Crystal record: TiTa2Nb2N5 (R-3m)

This crystal was built from ZrTa2Nb2N5 (R-3m; itself made from NbN by substitution) by replacing Zr by Ti.

We optimised the atoms and lattice with plane-wave PBEsol in VASP, keeping the symmetry. For comparison we relaxed it with the machine-learned potential PET-OMat-S.

Computing times, on virtual CPUs of a shared server
Method | k-points | One run
PBEsol (VASP) | 12×12×12 | 3 min on 12 CPUs
r2SCAN (VASP) | 12×12×12 | 12 min on 8 CPUs
PET-OMat-S | n/a | under 1 s on 1 CPU
One run is the wall time to compute the 10-atom cell from scratch, at fixed geometry with those k-points, plus any analysis of its bands, orbitals and charges, which differs between methods.

A machine-learned potential finds that this structure, once disturbed, distorts and gains at least 52 meV per atom. The density of states is a broadened average over interpolated bands, and can be 20% or more from the value at the Fermi level itself.

Property | Method and value
Formation energy (eV/atom) | PBEsol gives −1.317, PET-OMat-S gives −1.095
Volume per atom (Å³) | PBEsol gives 10.28, PET-OMat-S gives 10.69
Bulk modulus (GPa) | PET-OMat-S gives 279
Density of states at E_F (states/eV per atom) | PBEsol gives 0.45

It has no band gap in PBEsol, and the states at the Fermi level are mainly Nb d and Ta d.

At 0 K, PET-OMat-S finds it unstable, with imaginary vibration in a supercell of 40 atoms (down to 260i cm⁻¹).

data_TiTa2Nb2N5
_symmetry_space_group_name_H-M 'R-3m'
_symmetry_Int_Tables_number 166
_cell_length_a 3.071
_cell_length_b 3.071
_cell_length_c 37.744
_cell_angle_alpha 90
_cell_angle_beta 90
_cell_angle_gamma 120
loop_
_atom_site_label
_atom_site_fract_x
_atom_site_fract_y
_atom_site_fract_z
N1 0 0 0.3016
N2 0 0 0.0985
N3 0 0 0.5
Ti1 0 0 0
Nb1 0 0 0.2003
Ta1 0 0 0.3985